Crystal record: Ba4Co (Fdd2)

Ba4Co was derived from Ba4Ni (Fdd2) by replacing Ni by Co.

r2SCAN: meta-GGA DFT (VASP), gave the structure
PBEsol: plane-wave DFT (VASP), relaxed for itself
MACE-MPA-0: machine-learned potential, relaxed for itself

Computing times, on virtual CPUs of a shared AMD EPYC server
Method | k-points | One run
r2SCAN (VASP) | 5×5×5 | not given
r2SCAN (GPAW) | 5×5×5 | 53 min on 8 CPUs
PBEsol (VASP) | 5×5×5 | not given
MACE-MPA-0 | n/a | under 1 s on 1 CPU
PBEsol+DMFT (w2dynamics) | 4×4×4 | not given
One run is the wall time to compute the 10-atom cell from scratch, at fixed geometry with those k-points, plus any analysis of its bands, orbitals and charges, which differs between methods. DMFT's k-points and times are for primitive cells, which can have fewer atoms, and one run covers its bands and all the iterations of its loop.

The properties listed below are for a state with no moment on Co. The density of states is a broadened average over interpolated bands, and can be 20% or more from the value at the Fermi level itself.

Formation energy (eV/atom): r2SCAN gives 0.248, PBEsol gives 0.160, MACE-MPA-0 gives 0.202
Volume per atom (Å³): r2SCAN gives 50.19, PBEsol gives 45.50, MACE-MPA-0 gives 51.52
Bulk modulus (GPa): MACE-MPA-0 gives 12
Density of states at E_F (states/eV per atom): r2SCAN gives 1.00, PBEsol gives 1.04

It has no band gap in r2SCAN, and the states at the Fermi level are mainly Co d and Ba d. In GPAW, r2SCAN gives a formation energy of 0.292 eV/atom. Dynamical mean-field theory (PBEsol+DMFT in w2dynamics; U = 7.3 eV and J = 0.88 eV on Co d) describes the paramagnet at 600 K. Such results depend on U and J. The paramagnet is a Fermi liquid. It has a mass enhancement of 1.1 and no large unscreened d moment.

At 0 K, MACE-MPA-0 finds no imaginary vibration in a supercell of 40 atoms. In r2SCAN it is unstable against its elements.

The crystal is orthorhombic (Fdd2). Its primitive cell in extended XYZ format, in Å:
10
Lattice="-5.4386 5.2455 -4.5147 -5.1068 -5.2948 -4.5147 -10.5454 -0.0494 0" pbc="T T T"
Co -10.545 -0.049 -7.133
Co -5.273 -0.025 -0.36
Ba -5.616 3.181 -4.395
Ba -15.475 -3.279 -4.395
Ba -3.216 0.227 -2.138
Ba -7.33 -0.276 -2.138
Ba -10.663 -2.205 -4.669
Ba -10.427 2.107 -4.669
Ba -13.668 0.122 -6.927
Ba -17.968 -0.27 -6.927